Relaxed structures: Cu3FeS4

In Cu3FeS4, one Fe atom in 4 was replaced by Ga or Bi. All runs used one cell of 32 atoms, in which the atoms and the lattice relaxed.

Cu3FeS4 (I-42m), spin-polarized, relaxed in r2SCAN:
{"group": "I-42m", "cell": {"a": 5.218, "c": 10.352}, "sites": [["Cu", "2a", 0, 0, 0], ["Cu", "4d", 0, 0.5, 0.25], ["Fe", "2b", 0, 0, 0.5], ["S", "8i", 0.2477, 0.2477, 0.6243]]}

Ga substituting for Fe in Cu3FeS4 (I-42m), 1 in 4, spin-polarized, relaxed in r2SCAN:
{"group": "I-4m2", "cell": {"a": 7.381, "c": 20.797}, "sites": [["Cu", "4e", 0, 0, 0.2511], ["Cu", "4f", 0, 0.5, 0.0018], ["Cu", "16j", 0.2486, 0.2498, 0.1255], ["Fe", "2a", 0, 0, 0], ["Fe", "2c", 0, 0.5, 0.25], ["Fe", "2d", 0, 0.5, 0.75], ["Ga", "2b", 0, 0, 0.5], ["S", "8i", 0, 0.2466, 0.0625], ["S", "8i", 0, 0.2513, 0.8112], ["S", "8i", 0, 0.2523, 0.5632], ["S", "8i", 0, 0.2535, 0.3124]]}

Ga substituting for Fe in Cu3FeS4 (I-42m), 1 in 4, spin-polarized, relaxed in PBEsol:
{"group": "I-4m2", "cell": {"a": 7.289, "c": 20.381}, "sites": [["Cu", "4e", 0, 0, 0.253], ["Cu", "4f", 0, 0.5, 0.0026], ["Cu", "16j", 0.2475, 0.2484, 0.1261], ["Fe", "2a", 0, 0, 0], ["Fe", "2c", 0, 0.5, 0.25], ["Fe", "2d", 0, 0.5, 0.75], ["Ga", "2b", 0, 0, 0.5], ["S", "8i", 0, 0.2405, 0.0614], ["S", "8i", 0, 0.2543, 0.5642], ["S", "8i", 0, 0.2552, 0.8086], ["S", "8i", 0, 0.2613, 0.3116]]}

Bi substituting for Fe in Cu3FeS4 (I-42m), 1 in 4, spin-polarized, relaxed in r2SCAN:
{"group": "I-4m2", "cell": {"a": 7.452, "c": 21.003}, "sites": [["Bi", "2b", 0, 0, 0.5], ["Cu", "4e", 0, 0, 0.2544], ["Cu", "4f", 0, 0.5, 0.0014], ["Cu", "16j", 0.2413, 0.2456, 0.1283], ["Fe", "2a", 0, 0, 0], ["Fe", "2c", 0, 0.5, 0.25], ["Fe", "2d", 0, 0.5, 0.75], ["S", "8i", 0, 0.2476, 0.8084], ["S", "8i", 0, 0.2476, 0.0622], ["S", "8i", 0, 0.2559, 0.3129], ["S", "8i", 0, 0.2779, 0.5724]]}

Bi substituting for Fe in Cu3FeS4 (I-42m), 1 in 4, spin-polarized, relaxed in PBEsol:
{"group": "I-4m2", "cell": {"a": 7.344, "c": 20.706}, "sites": [["Bi", "2b", 0, 0, 0.5], ["Cu", "4e", 0, 0, 0.2556], ["Cu", "4f", 0, 0.5, 0.0035], ["Cu", "16j", 0.2409, 0.245, 0.1288], ["Fe", "2a", 0, 0, 0], ["Fe", "2c", 0, 0.5, 0.25], ["Fe", "2d", 0, 0.5, 0.75], ["S", "8i", 0, 0.2422, 0.062], ["S", "8i", 0, 0.2521, 0.806], ["S", "8i", 0, 0.2613, 0.312], ["S", "8i", 0, 0.2825, 0.5731]]}
